Magnetic moments of Na2FeS2O6 (C2/m)

The starting structure is that of K2CdSe2O6 (R-3m), with Cd replaced by Fe, K replaced by Na, and Se replaced by S.

Method
VASP relaxed the atoms and the lattice in PBE+U, with PBE PAW potentials (O, Na_pv, S, Fe_pv), a 520 eV cutoff, Gaussian smearing of 0.05 eV, U = 5.3 eV on Fe d and 4×4×3 k-points along the computed cell's own vectors. r2SCAN was run once at that geometry, with no U, from the same starting spins. The spins are collinear and spin–orbit coupling is left out, so no moment has an orbital part. An atom's moment is the part within a sphere round it, so the atoms' moments needn't add up to the cell's. In a test, such moments on V to Ni lay typically 0.2 to 0.4 μB from measured ordered moments. In a test, a search of spin orders like the one below ended with antiparallel spins for three in four known antiferromagnets, and with parallel ones for seven in eight ferromagnets.

Computing times, on virtual CPUs of a shared Intel Xeon server
Method | k-points | Work | Runs | Total CPU time
PBE+U (VASP) | 4×4×3 | 1 cell of 22 atoms, relaxed | 17 | 5.5 h
r2SCAN (VASP) | 4×4×3 | 1 cell of 22 atoms, fixed geometry | 1 | 47 min
A total includes any relaxation, mostly from another method's geometry, and further runs for band edges, spin states, other properties or references, whose cells and meshes can differ.

The PBE+U formation energy is against the pure elements, each relaxed by the same method but with no U on Fe. It includes the fitted corrections of Wang et al. (2021) that the Materials Project uses: −0.687 eV for each O and −2.256 eV for each Fe. In a test on known compounds, such values lay typically 0.05 eV per atom from measured enthalpies, and over 0.18 in one case of ten. It doesn't show whether the crystal is stable against other compounds.

Results
Net spin moment of the 22-atom cell: PBE+U gives 0.00 μB, r2SCAN gives 0.00 μB
Formation energy: PBE+U gives −1.859 eV/atom
Volume: PBE+U gives 12.86 Å³ per atom

In PBE+U the state given has antiparallel spins that cancel, and a gap at the computed k-points. Its spins started with sizes of 5 μB on Fe. The cell was doubled to hold this order. The crystal was first relaxed from a start with parallel spins, and two other patterns of signs were then tried at that geometry. The lower lay 4 meV per atom of Fe below the first state, so it was relaxed in its turn and is the one given. The first had parallel spins, with a net moment of 8.00 μB for this cell. So small a difference leaves the true order open. The relaxation kept the symmetry of the atoms and their starting spins. Any distortions of under 0.02 Å were then averaged out. The crystal started in the space group R-3m and ended in C2/m. That change may belong to this one state at 0 K, and need not be seen in a sample.

Structure
The crystal is monoclinic (C2/m). Its 22-atom cell in extended XYZ format, in Å:
22
Lattice="-2.6572 -4.6024 0 2.9528 -1.7048 -5.9125 5.0972 -2.9429 5.4065" pbc="T T T"
O 1.192 -3.756 -1.464
O 5.058 -4.566 3.921
O 3.826 -6.699 3.921
O 4.201 -5.494 0.958
O 1.567 -2.551 -4.427
O 0.335 -4.684 -4.427
O 6.546 -3.779 -1.717
O 2.657 -6.249 -1.738
O 4.083 -3.779 -1.738
O 1.505 -0.869 1.211
O 1.31 -5.471 1.232
O 2.736 -3.002 1.232
Na 5.247 -3.029 1.948
Na 2.803 -1.618 -2.454
Na 2.846 -4.711 -3.711
Na 2.547 -4.539 3.205
S -0.041 -3.044 -0.863
S 5.434 -6.206 0.357
S 5.312 -3.067 -1.116
S 2.738 -1.581 0.61
Fe 0 0 0
Fe 2.696 -4.625 -0.253

Spin moments in μB, in the same order of atoms:
PBE+U: −0.02 0.02 0.02 −0.02 0.02 0.02 0.02 −0.02 −0.02 0.02 −0.02 −0.02 0.00 0.00 0.00 0.00 0.00 0.00 0.00 0.00 3.76 −3.76
r2SCAN: −0.03 0.03 0.03 −0.03 0.03 0.03 0.03 −0.03 −0.03 0.03 −0.03 −0.03 0.00 0.00 0.00 0.00 0.00 0.00 0.00 0.00 3.66 −3.66